Relaxed structures: MgF2

In MgF2, every F atom was replaced by H or Cl. Each began in the structure of MgF2, and the atoms and the lattice relaxed within its symmetry.

MgCl2 (P42/mnm), relaxed in PBEsol (Quantum ESPRESSO):
{"group": "P4_2/mnm", "cell": {"a": 5.914, "c": 3.704}, "sites": [["Cl", "4f", 0.197, 0.803, 0.5], ["Mg", "2a", 0, 0, 0]]}
